Computed properties of TiCoNiSi6 (P3m1)

The starting structure is that of NiSi2 (Fm-3m), with 1/3 of the Ni replaced by Ti and 1/3 of the Ni replaced by Co in one ordered arrangement.

How was it computed?
The geometry is from PBEsol (VASP, 450 eV cutoff) under symmetry constraints. Values from the machine-learned potential PET-OMat-S follow a separate relaxation.

Computing times, on virtual CPUs of a shared server
Method | k-points | One run
PBEsol (VASP) | 11×11×3 | 2.1 min on 1 CPU
r2SCAN (VASP) | 11×11×3 | 8.4 min on 2 CPUs
PET-OMat-S | n/a | under 1 s on 1 CPU
One run is the wall time to compute the 9-atom cell from scratch, at fixed geometry with those k-points, plus any analysis of its bands, orbitals and charges, which differs between methods.

The density of states is a broadened average over interpolated bands, and can be 20% or more from the value at the Fermi level itself. The properties listed below are for a state with no moment on Co or Ni. The k-mesh alone can make changes of about 3% in the density of states, so its trend here is hardly resolved.

What does the calculation predict?
Method | Formation energy (eV/atom) | Volume per atom (Å³) | Bulk modulus (GPa) | Density of states at E_F (states/eV per atom)
PBEsol | −0.477 | 13.86 | n/a | 0.25
PET-OMat-S | −0.374 | 14.22 | 135 | n/a

It has no band gap in PBEsol.

What is known of its stability?
At 0 K, PET-OMat-S finds no imaginary vibration in a supercell of 36 atoms.

Where are the atoms?
The crystal is trigonal (P3m1). Its primitive cell in extended XYZ format, in Å:
9
Lattice="0 1.8307 -3.1708 0 1.8307 3.1708 10.7416 0 0" pbc="T T T"
Si 9.941 1.831 -1.057
Si 8.649 0 0
Si 5.637 1.831 1.057
Si 4.335 1.831 -1.057
Si 2.552 0 0
Si 1.114 1.831 1.057
Ti 7.163 1.831 -1.057
Co 3.387 1.831 1.057
Ni 0.188 0 0